Relaxed structures: CaPbTi2O6

In CaPbTi2O6, every Pb atom was replaced by Sn or Ba. Each began in the structure of CaPbTi2O6, and the atoms and the lattice relaxed within its symmetry.

CaBaTi2O6 (P4/mmm), held on the lattice of CaPbTi2O6, relaxed in PBE (VASP):
{"group": "P4/mmm", "cell": {"a": 3.925, "c": 7.863}, "sites": [["Ba", "1b", 0, 0, 0.5], ["Ca", "1a", 0, 0, 0], ["O", "1c", 0.5, 0.5, 0], ["O", "1d", 0.5, 0.5, 0.5], ["O", "4i", 0, 0.5, 0.2356], ["Ti", "2h", 0.5, 0.5, 0.2417]]}
